Relaxed structures: CuGaCl4

In CuGaCl4, a fraction x of the Ga atoms was replaced by Al. Every composition used one cell of 12 atoms with 2 of these sites, and the atoms and the lattice relaxed.

CuGaCl4 (I-4), relaxed in HSE06 (our DFT code):
{"group": "I-4", "cell": {"a": 5.817, "c": 10.044}, "sites": [["Cl", "8g", 0.2093, 0.7308, 0.6266], ["Cu", "2b", 0, 0, 0.5], ["Ga", "2d", 0, 0.5, 0.75]]}

CuGaCl4 (started in I-4), relaxed in SOGGA (VASP):
{"group": "C2", "cell": {"a": 7.713, "b": 9.947, "c": 5.455, "beta": 134.99}, "sites": [["Cl", "4c", 0.2308, 0.125, 0.4933], ["Cl", "4c", 0.2374, 0.375, 0.9682], ["Cu", "2a", 0, 0, 0], ["Ga", "2b", 0, 0.25, 0.5]]}

CuGaCl4 (I-4), relaxed in r2SCAN+D4+SOC (our DFT code) (doubtful: it relaxed to a cell whose proportions differ from the given one's by over 8%):
{"group": "I-4", "cell": {"a": 5.314, "c": 10.184}, "sites": [["Cl", "8g", 0.2355, 0.2565, 0.8733], ["Cu", "2b", 0, 0, 0.5], ["Ga", "2d", 0, 0.5, 0.75]]}

CuGaCl4 (started in I-4), relaxed in optB88-vdW (SIESTA) (doubtful: it relaxed to a cell whose proportions differ from the given one's by over 8%):
{"group": "C2", "cell": {"a": 7.454, "b": 10.381, "c": 5.27, "beta": 134.99}, "sites": [["Cl", "4c", 0.2356, 0.6266, 0.9955], ["Cl", "4c", 0.2401, 0.3733, 0.4758], ["Cu", "2a", 0, 0, 0], ["Ga", "2b", 0, 0.75, 0.5]]}

Cu2AlGaCl8 (C2), relaxed in PBEsol (our DFT code):
{"group": "C2", "cell": {"a": 7.76, "b": 9.927, "c": 7.762, "beta": 90.02}, "sites": [["Al", "2b", 0, 0.5015, 0.5], ["Cl", "4c", 0.0026, 0.1237, 0.234], ["Cl", "4c", 0.0054, 0.6245, 0.7292], ["Cl", "4c", 0.2296, 0.3783, 0.4966], ["Cl", "4c", 0.2338, 0.8734, 0.9953], ["Cu", "4c", 0.2456, 0.2501, 0.2519], ["Ga", "2a", 0, 0.9985, 0]]}

Cu2AlGaCl8 (C2), relaxed in r2SCAN (our DFT code):
{"group": "C2", "cell": {"a": 7.72, "b": 10.083, "c": 7.72, "beta": 90.02}, "sites": [["Al", "2b", 0, 0.5014, 0.5], ["Cl", "4c", 0.0007, 0.1223, 0.7656], ["Cl", "4c", 0.0021, 0.6229, 0.7296], ["Cl", "4c", 0.2297, 0.3797, 0.4993], ["Cl", "4c", 0.2342, 0.875, 0.9992], ["Cu", "4c", 0.2458, 0.2501, 0.2511], ["Ga", "2a", 0, 0.9986, 0]]}

Cu2AlGaCl8 (C2), relaxed in SOGGA (VASP):
{"group": "C2", "cell": {"a": 7.697, "b": 9.891, "c": 7.699, "beta": 90.02}, "sites": [["Al", "2b", 0, 0.501, 0.5], ["Cl", "4c", 0.0015, 0.124, 0.2352], ["Cl", "4c", 0.0032, 0.6242, 0.7309], ["Cl", "4c", 0.2313, 0.3779, 0.4986], ["Cl", "4c", 0.2349, 0.8738, 0.9966], ["Cu", "4c", 0.2469, 0.2501, 0.2519], ["Ga", "2a", 0, 0.999, 0]]}

Cu2AlGaCl8 (C2), relaxed in r2SCAN+D4+SOC (our DFT code) (doubtful: it relaxed to a cell whose proportions differ from the given one's by over 8%):
{"group": "C2", "cell": {"a": 7.525, "b": 10.117, "c": 7.524, "beta": 90.04}, "sites": [["Al", "2b", 0, 0.5012, 0.5], ["Cl", "4c", 0.0028, 0.6225, 0.265], ["Cl", "4c", 0.0055, 0.1223, 0.7603], ["Cl", "4c", 0.2351, 0.3798, 0.5045], ["Cl", "4c", 0.2395, 0.8753, 0.0039], ["Cu", "4c", 0.2462, 0.2501, 0.2516], ["Ga", "2a", 0, 0.9987, 0]]}

Cu2AlGaCl8 (C2), relaxed in optB88-vdW (SIESTA) (doubtful: it relaxed to a cell whose proportions differ from the given one's by over 8%):
{"group": "C2", "cell": {"a": 7.454, "b": 10.252, "c": 7.456, "beta": 90.05}, "sites": [["Al", "2b", 0, 0.5016, 0.5], ["Cl", "4c", 0.0116, 0.6227, 0.2565], ["Cl", "4c", 0.0146, 0.1222, 0.7514], ["Cl", "4c", 0.2437, 0.3804, 0.5148], ["Cl", "4c", 0.2487, 0.8747, 0.0112], ["Cu", "4c", 0.2453, 0.2501, 0.2546], ["Ga", "2a", 0, 0.9982, 0]]}

CuAlCl4 (started in I-4), relaxed in SOGGA (VASP):
{"group": "C2", "cell": {"a": 7.679, "b": 9.834, "c": 5.43, "beta": 134.99}, "sites": [["Al", "2b", 0, 0.25, 0.5], ["Cl", "4c", 0.2307, 0.1267, 0.4972], ["Cl", "4c", 0.2334, 0.3733, 0.9642], ["Cu", "2a", 0, 0, 0]]}

CuAlCl4 (started in I-4), relaxed in r2SCAN+D4+SOC (our DFT code) (doubtful: it relaxed to a cell whose proportions differ from the given one's by over 8%):
{"group": "C2", "cell": {"a": 7.529, "b": 10.052, "c": 5.325, "beta": 134.98}, "sites": [["Al", "2b", 0, 0.25, 0.5], ["Cl", "4c", 0.2307, 0.3716, 0.9704], ["Cl", "4c", 0.2397, 0.1284, 0.5088], ["Cu", "2a", 0, 0, 0]]}
